Relaxed structures: Ca3ZnO4

One point defect at a time was put into Ca3ZnO4: O vacancy (site 2 of 3); Zn-on-Ca antisite (site 1 of 2). The perfect cell has 32 atoms. Its lattice was held, and the atoms relaxed.

Ca3ZnO4 (Pmn21), relaxed in HSE06:
{"group": "Pmn2_1", "cell": {"a": 7.64, "b": 6.627, "c": 4.794}, "sites": [["Ca", "2a", 0, 0.8543, 0.9995], ["Ca", "4b", 0.249, 0.6717, 0.4993], ["O", "2a", 0, 0.1798, 0.9606], ["O", "2a", 0, 0.8667, 0.4915], ["O", "4b", 0.2354, 0.3224, 0.4908], ["Zn", "2a", 0, 0.1754, 0.5305]]}

A neutral O vacancy (site 2 of 3) in Ca3ZnO4 (Pmn21), 32-atom cell, relaxed in HSE06:
31
Lattice="0 -6.6266 -4.7943 0 6.6266 -4.7943 7.6404 0 -4.7943" pbc="T T T"
Ca 5.734 -4.46 -9.571
O 5.631 -2.145 -9.64
O 3.82 0.89 -9.636
Ca 5.687 2.2 -9.61
O 5.612 4.494 -9.639
Zn 3.829 -1.159 -9.446
O 3.823 -1.19 -7.392
O 3.818 5.437 -7.392
O 1.796 -4.495 -7.286
O 5.844 2.132 -7.286
Ca 3.808 -5.662 -7.197
O 5.793 -4.472 -7.219
Ca 1.911 -2.185 -7.2
Ca 5.738 -2.17 -7.196
O 0 -0.92 -7.213
Ca 3.833 0.965 -7.197
O 1.847 2.155 -7.219
Ca 5.73 4.442 -7.2
Ca 1.903 4.457 -7.196
Zn 0 1.17 -6.805
O 0 -5.441 -5.039
Ca 1.906 -4.46 -4.777
O 2.009 -2.145 -4.846
Ca 0 -1.015 -4.813
O 3.82 0.89 -4.842
Ca 1.953 2.2 -4.816
O 2.028 4.494 -4.844
Ca 0 5.665 -4.778
Zn 3.811 -1.159 -4.652
O 0 -0.879 -2.488
Zn 0 1.163 -2.263

A neutral O vacancy (site 2 of 3) in Ca3ZnO4 (Pmn21), 32-atom cell, relaxed in PBEsol:
31
Lattice="0 -6.5849 -4.7605 0 6.5849 -4.7605 7.5905 0 -4.7605" pbc="T T T"
O 5.607 -2.125 -9.569
O 3.801 0.882 -9.565
O 5.586 4.46 -9.568
Ca 5.691 -4.427 -9.509
Ca 5.659 2.18 -9.538
Zn 3.805 -1.16 -9.392
O 3.798 -1.192 -7.332
O 3.793 5.393 -7.332
O 1.796 -4.465 -7.229
O 5.761 -4.451 -7.163
O 0 -0.896 -7.158
O 1.83 2.134 -7.163
O 5.794 2.12 -7.229
Ca 3.786 -5.633 -7.146
Ca 1.893 -2.17 -7.149
Ca 5.704 -2.161 -7.145
Ca 3.805 0.952 -7.146
Ca 1.886 4.424 -7.145
Ca 5.698 4.414 -7.149
Zn 0 1.169 -6.786
O 0 -5.396 -5.001
O 1.983 -2.125 -4.809
Ca 0 -0.987 -4.774
O 3.79 0.882 -4.805
Ca 1.931 2.18 -4.777
O 2.005 4.46 -4.807
Ca 1.899 -4.427 -4.749
Ca 0 5.638 -4.75
Zn 3.786 -1.16 -4.631
O 0 -0.872 -2.464
Zn 0 1.165 -2.264

A neutral O vacancy (site 2 of 3) in Ca3ZnO4 (Pmn21), 32-atom cell, relaxed in r2SCAN:
31
Lattice="0 -6.6146 -4.7843 0 6.6146 -4.7843 7.6287 0 -4.7843" pbc="T T T"
Ca 5.72 -4.449 -9.554
O 5.624 -2.134 -9.618
O 3.817 0.878 -9.615
Ca 5.68 2.193 -9.59
O 5.606 4.486 -9.617
Zn 3.822 -1.164 -9.434
O 3.817 -1.196 -7.375
O 3.812 5.419 -7.375
O 1.794 -4.489 -7.268
O 5.834 2.125 -7.268
Ca 3.803 -5.656 -7.183
O 5.787 -4.469 -7.203
Ca 1.902 -2.181 -7.186
Ca 5.734 -2.169 -7.182
O 0 -0.903 -7.197
Ca 3.826 0.959 -7.183
O 1.842 2.146 -7.203
Ca 1.895 4.446 -7.182
Ca 5.727 4.434 -7.186
Zn 0 1.174 -6.776
O 0 -5.421 -5.034
Ca 1.909 -4.449 -4.77
O 2.005 -2.134 -4.834
Ca 0 -1.002 -4.801
O 3.811 0.878 -4.83
Ca 1.949 2.193 -4.806
O 2.023 4.486 -4.832
Ca 0 5.664 -4.77
Zn 3.806 -1.164 -4.65
O 0 -0.868 -2.478
Zn 0 1.168 -2.267

A neutral O vacancy (site 2 of 3) in Ca3ZnO4 (Pmn21), 32-atom cell, relaxed in r2SCAN+D4:
31
Lattice="0 -6.5982 -4.776 0 6.5982 -4.776 7.6132 0 -4.776" pbc="T T T"
O 5.614 -2.128 -9.601
O 3.81 0.877 -9.598
Ca 5.67 2.186 -9.573
O 5.596 4.474 -9.6
Ca 5.707 -4.437 -9.538
Zn 3.815 -1.162 -9.42
O 3.81 -1.195 -7.359
O 3.804 5.404 -7.359
O 1.792 -4.478 -7.255
O 5.822 2.12 -7.255
Ca 3.795 -5.641 -7.171
O 5.776 -4.459 -7.191
Ca 1.897 -2.176 -7.174
Ca 5.724 -2.164 -7.169
O 0 -0.899 -7.185
Ca 3.818 0.957 -7.171
O 1.837 2.139 -7.191
Ca 1.889 4.434 -7.169
Ca 5.716 4.423 -7.174
Zn 0 1.172 -6.77
O 0 -5.405 -5.023
Ca 1.906 -4.437 -4.762
O 1.999 -2.128 -4.825
Ca 0 -0.997 -4.793
O 3.803 0.877 -4.822
Ca 1.943 2.186 -4.797
O 2.017 4.474 -4.824
Ca 0 5.649 -4.762
Zn 3.799 -1.162 -4.644
O 0 -0.865 -2.473
Zn 0 1.166 -2.264

A neutral Zn-on-Ca antisite (site 1 of 2) in Ca3ZnO4 (Pmn21), 32-atom cell, relaxed in HSE06:
32
Lattice="0 -6.6266 -4.7943 0 6.6266 -4.7943 7.6404 0 -4.7943" pbc="T T T"
O 5.59 -2.163 -9.658
Ca 5.76 -4.513 -9.59
O 3.841 0.911 -9.628
Ca 5.77 2.21 -9.59
O 5.796 4.584 -9.603
Zn 3.831 -1.13 -9.428
O 3.83 -1.183 -7.39
O 3.81 5.444 -7.39
O 0 -0.883 -7.277
Ca 3.819 -5.638 -7.191
O 1.766 -4.502 -7.218
O 5.849 -4.463 -7.245
Ca 1.897 -2.172 -7.214
Ca 5.795 -2.123 -7.16
Ca 3.821 0.989 -7.191
O 5.874 2.124 -7.218
O 1.791 2.164 -7.245
Ca 1.846 4.503 -7.16
Ca 5.744 4.455 -7.214
Zn 0 1.167 -7.075
O 0 1.176 -5.042
O 0 -5.699 -4.947
O 2.05 -2.163 -4.864
Ca 0 -0.98 -4.851
Ca 1.881 -4.513 -4.796
O 3.799 0.911 -4.833
Ca 1.871 2.21 -4.796
O 1.844 4.584 -4.809
Zn 3.81 -1.13 -4.634
Zn 0 5.636 -4.581
O 0 -0.874 -2.603
Zn 0 1.06 -2.231

A neutral Zn-on-Ca antisite (site 1 of 2) in Ca3ZnO4 (Pmn21), 32-atom cell, relaxed in PBEsol:
32
Lattice="0 -6.5849 -4.7605 0 6.5849 -4.7605 7.5905 0 -4.7605" pbc="T T T"
O 5.562 -2.15 -9.584
O 3.813 0.903 -9.558
Ca 5.724 -4.487 -9.522
Ca 5.725 2.198 -9.523
O 5.756 4.552 -9.537
Zn 3.803 -1.13 -9.376
O 3.804 -1.181 -7.328
O 3.786 5.403 -7.328
O 1.76 -4.47 -7.167
O 5.804 -4.434 -7.19
Ca 1.878 -2.156 -7.165
O 0 -0.87 -7.221
O 5.831 2.115 -7.167
O 1.786 2.151 -7.19
Ca 5.712 4.429 -7.165
Ca 3.794 -5.606 -7.141
Ca 5.758 -2.111 -7.11
Ca 3.797 0.978 -7.141
Ca 1.832 4.474 -7.11
Zn 0 1.166 -7.035
O 0 1.176 -4.992
O 0 -5.666 -4.907
Ca 1.867 -4.487 -4.761
O 2.029 -2.15 -4.823
Ca 0 -0.968 -4.815
O 3.777 0.903 -4.797
Ca 1.866 2.198 -4.763
O 1.835 4.552 -4.776
Zn 3.787 -1.13 -4.615
Zn 0 5.59 -4.567
O 0 -0.862 -2.574
Zn 0 1.068 -2.232

A neutral Zn-on-Ca antisite (site 1 of 2) in Ca3ZnO4 (Pmn21), 32-atom cell, relaxed in r2SCAN:
32
Lattice="0 -6.6146 -4.7843 0 6.6146 -4.7843 7.6287 0 -4.7843" pbc="T T T"
Ca 5.751 -4.508 -9.57
O 5.581 -2.158 -9.632
O 3.835 0.902 -9.605
Ca 5.755 2.21 -9.571
O 5.788 4.582 -9.583
Zn 3.821 -1.133 -9.416
O 3.823 -1.187 -7.371
O 3.806 5.428 -7.371
O 0 -0.871 -7.263
Ca 3.813 -5.63 -7.177
O 1.761 -4.494 -7.202
O 5.841 -4.457 -7.226
Ca 1.887 -2.167 -7.199
Ca 3.816 0.985 -7.177
O 5.868 2.12 -7.202
O 1.788 2.157 -7.226
Ca 5.742 4.448 -7.199
Ca 5.788 -2.121 -7.147
Zn 0 1.167 -7.067
Ca 1.841 4.494 -7.147
O 0 1.18 -5.027
O 0 -5.693 -4.935
Ca 1.878 -4.508 -4.785
O 2.048 -2.158 -4.848
Ca 0 -0.976 -4.841
O 3.794 0.902 -4.821
Ca 1.873 2.21 -4.786
O 1.841 4.582 -4.799
Zn 3.808 -1.133 -4.632
Zn 0 5.622 -4.583
O 0 -0.863 -2.588
Zn 0 1.066 -2.233

A neutral Zn-on-Ca antisite (site 1 of 2) in Ca3ZnO4 (Pmn21), 32-atom cell, relaxed in r2SCAN+D4:
32
Lattice="0 -6.5982 -4.776 0 6.5982 -4.776 7.6132 0 -4.776" pbc="T T T"
Ca 5.739 -4.496 -9.553
O 5.571 -2.153 -9.615
O 3.827 0.9 -9.589
Ca 5.742 2.205 -9.554
O 5.775 4.571 -9.567
Zn 3.812 -1.132 -9.402
O 3.815 -1.185 -7.356
O 3.799 5.413 -7.356
Ca 3.805 -5.615 -7.165
O 1.758 -4.482 -7.189
O 5.828 -4.446 -7.213
Ca 1.882 -2.162 -7.186
O 0 -0.869 -7.25
Ca 3.808 0.983 -7.165
O 5.855 2.116 -7.189
O 1.785 2.152 -7.213
Ca 5.731 4.436 -7.186
Ca 5.776 -2.117 -7.135
Zn 0 1.164 -7.056
Ca 1.837 4.482 -7.135
O 0 1.178 -5.015
O 0 -5.677 -4.925
Ca 1.874 -4.496 -4.777
O 2.042 -2.153 -4.839
Ca 0 -0.974 -4.831
O 3.786 0.9 -4.813
Ca 1.871 2.205 -4.778
O 1.838 4.571 -4.791
Zn 3.802 -1.132 -4.626
Zn 0 5.606 -4.58
O 0 -0.861 -2.581
Zn 0 1.066 -2.232
